Relaxed structures: SrCaBi4O8

Biaxial strain was applied to SrCaBi4O8 in the (100) plane. Positive strain is tensile. Indices refer to the conventional cell of the ordered crystal (Cm). The atoms and the rest of the lattice relaxed, so that the only stress is the imposed one.

SrCaBi4O8 (Cm), relaxed in r2SCAN+D4:
{"group": "Cm", "cell": {"a": 19.23, "b": 4.288, "c": 5.994, "beta": 94.79}, "sites": [["Bi", "2a", 0.0789, 0.5, 0.2813], ["Bi", "2a", 0.1015, 0, 0.8202], ["Bi", "2a", 0.3986, 0.5, 0.1865], ["Bi", "2a", 0.4216, 0, 0.7198], ["Ca", "2a", 0.2395, 0, 0.2531], ["O", "2a", 0.0887, 0.5, 0.9274], ["O", "2a", 0.0953, 0, 0.1778], ["O", "2a", 0.1796, 0.5, 0.411], ["O", "2a", 0.2063, 0, 0.8712], ["O", "2a", 0.2939, 0.5, 0.1531], ["O", "2a", 0.3224, 0, 0.5663], ["O", "2a", 0.4038, 0, 0.0683], ["O", "2a", 0.4057, 0.5, 0.8252], ["Sr", "2a", 0.2644, 0.5, 0.7389]]}

SrCaBi4O8 (Cm), -1.2% biaxial strain in the (100) plane, relaxed in r2SCAN+D3(BJ):
{"group": "Cm", "cell": {"a": 19.26, "b": 4.233, "c": 5.889, "beta": 93.88}, "sites": [["Bi", "2a", 0.0769, 0.5, 0.2814], ["Bi", "2a", 0.1039, 0, 0.8088], ["Bi", "2a", 0.3958, 0.5, 0.1982], ["Bi", "2a", 0.4239, 0, 0.7205], ["Ca", "2a", 0.2368, 0, 0.2545], ["O", "2a", 0.0877, 0.5, 0.9214], ["O", "2a", 0.0968, 0, 0.1754], ["O", "2a", 0.1764, 0.5, 0.4206], ["O", "2a", 0.208, 0, 0.8664], ["O", "2a", 0.2914, 0.5, 0.1568], ["O", "2a", 0.326, 0, 0.558], ["O", "2a", 0.4037, 0, 0.0739], ["O", "2a", 0.4058, 0.5, 0.8287], ["Sr", "2a", 0.2669, 0.5, 0.7355]]}

SrCaBi4O8 (Cm), -1.2% biaxial strain in the (100) plane, relaxed in rVV10:
{"group": "Cm", "cell": {"a": 19.39, "b": 4.298, "c": 5.958, "beta": 94.04}, "sites": [["Bi", "2a", 0.0743, 0.5, 0.2793], ["Bi", "2a", 0.1038, 0, 0.7961], ["Bi", "2a", 0.3964, 0.5, 0.1963], ["Bi", "2a", 0.425, 0, 0.7194], ["Ca", "2a", 0.2639, 0.5, 0.7447], ["O", "2a", 0.0892, 0.5, 0.9172], ["O", "2a", 0.0937, 0, 0.171], ["O", "2a", 0.1745, 0.5, 0.4434], ["O", "2a", 0.2095, 0, 0.8447], ["O", "2a", 0.2911, 0.5, 0.1326], ["O", "2a", 0.3237, 0, 0.578], ["O", "2a", 0.4035, 0.5, 0.8249], ["O", "2a", 0.4188, 0, 0.0872], ["Sr", "2a", 0.2326, 0, 0.2653]]}

SrCaBi4O8 (Cm), -1.2% biaxial strain in the (100) plane, relaxed in r2SCAN+D4:
{"group": "Cm", "cell": {"a": 19.343, "b": 4.237, "c": 5.923, "beta": 94.17}, "sites": [["Bi", "2a", 0.078, 0.5, 0.2818], ["Bi", "2a", 0.1036, 0, 0.8119], ["Bi", "2a", 0.396, 0.5, 0.1953], ["Bi", "2a", 0.4228, 0, 0.7203], ["Ca", "2a", 0.2375, 0, 0.2539], ["O", "2a", 0.0877, 0.5, 0.9232], ["O", "2a", 0.0971, 0, 0.1759], ["O", "2a", 0.1775, 0.5, 0.4176], ["O", "2a", 0.2075, 0, 0.8679], ["O", "2a", 0.2921, 0.5, 0.1552], ["O", "2a", 0.3249, 0, 0.5602], ["O", "2a", 0.4038, 0, 0.0725], ["O", "2a", 0.4051, 0.5, 0.8281], ["Sr", "2a", 0.2663, 0.5, 0.7363]]}

SrCaBi4O8 (Cm), +1.2% biaxial strain in the (100) plane, relaxed in r2SCAN+D3(BJ):
{"group": "Cm", "cell": {"a": 19.041, "b": 4.336, "c": 6.032, "beta": 95.02}, "sites": [["Bi", "2a", 0.0787, 0.5, 0.2799], ["Bi", "2a", 0.1, 0, 0.8248], ["Bi", "2a", 0.4004, 0.5, 0.1812], ["Bi", "2a", 0.4214, 0, 0.7201], ["Ca", "2a", 0.2405, 0, 0.2527], ["O", "2a", 0.0895, 0.5, 0.9293], ["O", "2a", 0.0938, 0, 0.1791], ["O", "2a", 0.1803, 0.5, 0.4085], ["O", "2a", 0.2058, 0, 0.8729], ["O", "2a", 0.2947, 0.5, 0.1524], ["O", "2a", 0.3212, 0, 0.5693], ["O", "2a", 0.4037, 0, 0.066], ["O", "2a", 0.4067, 0.5, 0.8232], ["Sr", "2a", 0.2633, 0.5, 0.7406]]}

SrCaBi4O8 (Cm), +1.2% biaxial strain in the (100) plane, relaxed in rVV10:
{"group": "Cm", "cell": {"a": 19.123, "b": 4.402, "c": 6.103, "beta": 95.27}, "sites": [["Bi", "2a", 0.0768, 0.5, 0.2804], ["Bi", "2a", 0.0989, 0, 0.8204], ["Bi", "2a", 0.4016, 0.5, 0.1863], ["Bi", "2a", 0.4234, 0, 0.7196], ["Ca", "2a", 0.2403, 0, 0.2533], ["O", "2a", 0.0834, 0.5, 0.9222], ["O", "2a", 0.0919, 0, 0.1789], ["O", "2a", 0.1805, 0.5, 0.4083], ["O", "2a", 0.2064, 0, 0.8739], ["O", "2a", 0.2943, 0.5, 0.1515], ["O", "2a", 0.3207, 0, 0.569], ["O", "2a", 0.4087, 0.5, 0.8235], ["O", "2a", 0.4093, 0, 0.0729], ["Sr", "2a", 0.2639, 0.5, 0.7399]]}

SrCaBi4O8 (Cm), +1.2% biaxial strain in the (100) plane, relaxed in r2SCAN+D4:
{"group": "Cm", "cell": {"a": 19.138, "b": 4.34, "c": 6.067, "beta": 95.44}, "sites": [["Bi", "2a", 0.0799, 0.5, 0.2799], ["Bi", "2a", 0.0997, 0, 0.8276], ["Bi", "2a", 0.4008, 0.5, 0.1784], ["Bi", "2a", 0.4202, 0, 0.72], ["Ca", "2a", 0.2412, 0, 0.2523], ["O", "2a", 0.0893, 0.5, 0.9307], ["O", "2a", 0.0942, 0, 0.1795], ["O", "2a", 0.1816, 0.5, 0.4052], ["O", "2a", 0.2052, 0, 0.8744], ["O", "2a", 0.2956, 0.5, 0.1513], ["O", "2a", 0.3199, 0, 0.5721], ["O", "2a", 0.4041, 0, 0.0647], ["O", "2a", 0.4059, 0.5, 0.8224], ["Sr", "2a", 0.2626, 0.5, 0.7415]]}

SrCaBi4O8 (Cm), +2.4% biaxial strain in the (100) plane, relaxed in r2SCAN+D3(BJ):
{"group": "Cm", "cell": {"a": 18.957, "b": 4.387, "c": 6.104, "beta": 95.6}, "sites": [["Bi", "2a", 0.0799, 0.5, 0.2791], ["Bi", "2a", 0.0978, 0, 0.826], ["Bi", "2a", 0.4014, 0.5, 0.1687], ["Bi", "2a", 0.4203, 0, 0.7222], ["Ca", "2a", 0.258, 0.5, 0.748], ["O", "2a", 0.0935, 0, 0.1793], ["O", "2a", 0.0961, 0.5, 0.9368], ["O", "2a", 0.1811, 0.5, 0.4258], ["O", "2a", 0.204, 0, 0.8493], ["O", "2a", 0.2949, 0.5, 0.1241], ["O", "2a", 0.318, 0, 0.5959], ["O", "2a", 0.4067, 0.5, 0.8195], ["O", "2a", 0.4098, 0, 0.0682], ["Sr", "2a", 0.2384, 0, 0.2571]]}

SrCaBi4O8 (Cm), +2.4% biaxial strain in the (100) plane, relaxed in rVV10:
{"group": "Cm", "cell": {"a": 19.016, "b": 4.454, "c": 6.175, "beta": 95.79}, "sites": [["Bi", "2a", 0.0776, 0.5, 0.2784], ["Bi", "2a", 0.0975, 0, 0.8269], ["Bi", "2a", 0.4035, 0.5, 0.1791], ["Bi", "2a", 0.4222, 0, 0.7205], ["Ca", "2a", 0.2419, 0, 0.2525], ["O", "2a", 0.0846, 0.5, 0.9251], ["O", "2a", 0.0909, 0, 0.18], ["O", "2a", 0.182, 0.5, 0.4046], ["O", "2a", 0.2058, 0, 0.8768], ["O", "2a", 0.2954, 0.5, 0.15], ["O", "2a", 0.3187, 0, 0.5732], ["O", "2a", 0.4087, 0, 0.0695], ["O", "2a", 0.4089, 0.5, 0.8212], ["Sr", "2a", 0.2623, 0.5, 0.7421]]}

SrCaBi4O8 (Cm), +2.4% biaxial strain in the (100) plane, relaxed in r2SCAN+D4:
{"group": "Cm", "cell": {"a": 19.059, "b": 4.391, "c": 6.14, "beta": 96.0}, "sites": [["Bi", "2a", 0.0809, 0.5, 0.2776], ["Bi", "2a", 0.0984, 0, 0.834], ["Bi", "2a", 0.4025, 0.5, 0.1712], ["Bi", "2a", 0.4188, 0, 0.7208], ["Ca", "2a", 0.2427, 0, 0.2518], ["O", "2a", 0.0902, 0.5, 0.9332], ["O", "2a", 0.0938, 0, 0.1809], ["O", "2a", 0.1831, 0.5, 0.4015], ["O", "2a", 0.2045, 0, 0.8773], ["O", "2a", 0.2968, 0.5, 0.1498], ["O", "2a", 0.3177, 0, 0.5766], ["O", "2a", 0.404, 0, 0.0617], ["O", "2a", 0.4055, 0.5, 0.8199], ["Sr", "2a", 0.261, 0.5, 0.7438]]}

SrCaBi4O8 (Cm), +2.4% biaxial strain in the (100) plane, other dimensions held, relaxed in r2SCAN+D3(BJ):
{"group": "Cm", "cell": {"a": 19.139, "b": 4.387, "c": 6.104, "beta": 94.55}, "sites": [["Bi", "2a", 0.0811, 0.5, 0.2838], ["Bi", "2a", 0.0999, 0, 0.8312], ["Bi", "2a", 0.3994, 0.5, 0.1634], ["Bi", "2a", 0.4191, 0, 0.7171], ["Ca", "2a", 0.2578, 0.5, 0.7481], ["O", "2a", 0.0952, 0, 0.1846], ["O", "2a", 0.0985, 0.5, 0.9418], ["O", "2a", 0.1806, 0.5, 0.4301], ["O", "2a", 0.205, 0, 0.8507], ["O", "2a", 0.294, 0.5, 0.1228], ["O", "2a", 0.3184, 0, 0.5913], ["O", "2a", 0.4051, 0.5, 0.8141], ["O", "2a", 0.4076, 0, 0.063], ["Sr", "2a", 0.2384, 0, 0.2581]]}

SrCaBi4O8 (Cm), +2.4% biaxial strain in the (100) plane, other dimensions held, relaxed in rVV10:
{"group": "Cm", "cell": {"a": 19.241, "b": 4.454, "c": 6.175, "beta": 94.75}, "sites": [["Bi", "2a", 0.079, 0.5, 0.2831], ["Bi", "2a", 0.0995, 0, 0.8319], ["Bi", "2a", 0.4013, 0.5, 0.1742], ["Bi", "2a", 0.4209, 0, 0.7163], ["Ca", "2a", 0.2422, 0, 0.2523], ["O", "2a", 0.0866, 0.5, 0.9301], ["O", "2a", 0.0926, 0, 0.1852], ["O", "2a", 0.1817, 0.5, 0.4087], ["O", "2a", 0.2065, 0, 0.8781], ["O", "2a", 0.2946, 0.5, 0.1486], ["O", "2a", 0.3193, 0, 0.5694], ["O", "2a", 0.4065, 0, 0.0649], ["O", "2a", 0.4069, 0.5, 0.8162], ["Sr", "2a", 0.2622, 0.5, 0.7411]]}

SrCaBi4O8 (Cm), +2.4% biaxial strain in the (100) plane, other dimensions held, relaxed in r2SCAN+D4:
{"group": "Cm", "cell": {"a": 19.235, "b": 4.391, "c": 6.139, "beta": 94.9}, "sites": [["Bi", "2a", 0.0821, 0.5, 0.283], ["Bi", "2a", 0.1005, 0, 0.8395], ["Bi", "2a", 0.4003, 0.5, 0.1657], ["Bi", "2a", 0.4176, 0, 0.7157], ["Ca", "2a", 0.2427, 0, 0.2517], ["O", "2a", 0.0926, 0.5, 0.9388], ["O", "2a", 0.0956, 0, 0.1866], ["O", "2a", 0.1828, 0.5, 0.4065], ["O", "2a", 0.2055, 0, 0.8787], ["O", "2a", 0.2957, 0.5, 0.1482], ["O", "2a", 0.3182, 0, 0.572], ["O", "2a", 0.4016, 0, 0.0564], ["O", "2a", 0.4037, 0.5, 0.8143], ["Sr", "2a", 0.261, 0.5, 0.7428]]}
